Crystal record: La3Y2LuSe3S3 (Cm)

This crystal was derived from LaYSeS (R3m) by replacing 33.3% of the Y by Lu in an ordered pattern.

The DFT code relaxed the cell in r2SCAN, with the DFT code's soft PAW datasets, plane waves to 500 eV, Gaussian smearing of 0.1 eV. A copy was also relaxed with the hybrid HSE06 and PBEsol.

Computing times, on virtual CPUs of a shared AMD EPYC server
Method | k-points | One run
r2SCAN | 5×5×5 | 2.7 min on 1 CPU
PBEsol | 5×5×5 | 1.9 min on 1 CPU
r2SCAN+SOC | 5×5×5 | 2.4 min on 4 CPUs
HSE06 | 5×5×5 | 96 s on 8 CPUs
HSE12s | 5×5×5 | 92 s on 8 CPUs
One run is the wall time to compute the 12-atom cell from scratch, at fixed geometry with those k-points, plus any analysis of its bands, orbitals and charges, which differs between methods.

The formation energy's elemental references include the S8 molecule. HSE06 tends to make a metal's bands too wide and its moments too large, so a GGA is often nearer to measurement. The density of states is a broadened average over interpolated bands, and can be 20% or more from the value at the Fermi level itself.

The crystal is monoclinic (Cm). Its primitive cell in fractional coordinates:
a, b, c = 7.018, 7.021, 7.241 Å; α, β, γ = 108.85°, 80.7°, 120.01°
S 0.0066 0.7585 0.2554
S 0.3333 0.4113 0.254
S 0.6601 0.0852 0.2554
Se 0.6613 0.5632 0.7056
Se 0.0054 0.2353 0.7056
Se 0.3333 0.9083 0.7089
Lu 0.3333 0.1517 0.4565
Y 0.6666 0.8189 0.4562
Y 0.0001 0.4856 0.4562
La 0.995 0.9987 0.0008
La 0.3333 0.665 0.0008
La 0.6717 0.3371 0.0008

At 0 K, r2SCAN finds no imaginary vibration at the zone centre.

Property | r2SCAN | HSE06 | PBEsol
Formation energy (eV/atom) | −2.242 | −2.173 | −2.055
Volume per atom (Å³) | 24.36 | 24.13 | 23.39
Bulk modulus (GPa) | n/a | n/a | 88
Density of states within 0.4 eV of E_F (states/eV per atom) | 0.44 | 0.35 | 0.46
Shear modulus (GPa) | n/a | n/a | 42
Debye temperature from elasticity (K) | n/a | n/a | 295

It has no band gap in r2SCAN. It has none in HSE06 or HSE12s either.